Relaxed structures: LiAg

Films of LiAg with (001) faces were cut to different thicknesses. Each has the bulk's composition, and bare surfaces. The in-plane lattice was held at the bulk's, and all atoms relaxed.

LiAg (I41/amd), relaxed in PBE (Quantum ESPRESSO):
{"group": "I4_1/amd", "origin": 2, "cell": {"a": 4.732, "c": 6.049}, "sites": [["Ag", "4b", 0, 0.25, 0.375], ["Li", "4a", 0, 0.25, 0.875]]}

The (001) surface of LiAg (I41/amd), 4.5 Å film, relaxed in PBE (Quantum ESPRESSO):
6
Lattice="4.7316 0 0 0 4.7316 0 0 0 16.0191" pbc="T T F"
Li 2.366 0 6.374
Ag 0 2.366 6.57
Li 0 0 8.01
Ag 2.366 2.366 8.01
Ag 2.366 0 9.449
Li 0 2.366 9.645

The (001) surface of LiAg (I41/amd), 6.0 Å film, relaxed in PBE (Quantum ESPRESSO):
8
Lattice="4.7316 0 0 0 4.7316 0 0 0 17.5287" pbc="T T F"
Li 2.366 0 6.475
Ag 0 2.366 6.564
Ag 2.366 2.366 8.007
Li 0 0 8.104
Li 0 2.366 9.424
Ag 2.366 0 9.522
Ag 0 0 10.965
Li 2.366 2.366 11.053

The (001) surface of LiAg (I41/amd), 7.5 Å film, relaxed in PBE (Quantum ESPRESSO):
10
Lattice="4.7316 0 0 0 4.7316 0 0 0 19.0383" pbc="T T F"
Li 2.366 0 6.442
Ag 0 2.366 6.575
Ag 2.366 2.366 8.015
Li 0 0 8.088
Ag 2.366 0 9.519
Li 0 2.366 9.519
Ag 0 0 11.023
Li 2.366 2.366 10.951
Ag 0 2.366 12.463
Li 2.366 0 12.597

The (001) surface of LiAg (I41/amd), 9.1 Å film, relaxed in PBE (Quantum ESPRESSO):
12
Lattice="4.7316 0 0 0 4.7316 0 0 0 20.5478" pbc="T T F"
Li 2.366 0 6.416
Ag 0 2.366 6.566
Ag 2.366 2.366 7.99
Li 0 0 8.069
Ag 2.366 0 9.495
Li 0 2.366 9.524
Li 2.366 2.366 11.024
Ag 0 0 11.053
Li 2.366 0 12.479
Ag 0 2.366 12.557
Ag 2.366 2.366 13.981
Li 0 0 14.131
